Relaxed structures: GeBiSbTe4

Sheets with different numbers of (001) layers were taken from layered GeBiSbTe4, stacked as in the bulk. Indices refer to the conventional cell of the ordered crystal (P21/m). On the hexagonal axes of the simpler crystal in which Sb and Bi aren't told apart, (001) is of the type {0001}. Each sheet stands free in vacuum, and its atoms and in-plane lattice relaxed.

GeBiSbTe4 (P21/m), relaxed in rev-vdW-DF2 (Quantum ESPRESSO):
{"group": "P2_1/m", "cell": {"a": 7.504, "b": 4.323, "c": 13.949, "beta": 100.36}, "sites": [["Bi", "2e", 0.327, 0.75, 0.7316], ["Ge", "2e", 0.2498, 0.25, 0.9933], ["Sb", "2e", 0.1722, 0.75, 0.275], ["Te", "2e", 0.0393, 0.75, 0.8768], ["Te", "2e", 0.1115, 0.25, 0.6018], ["Te", "2e", 0.3766, 0.25, 0.3989], ["Te", "2e", 0.4536, 0.75, 0.1203]]}
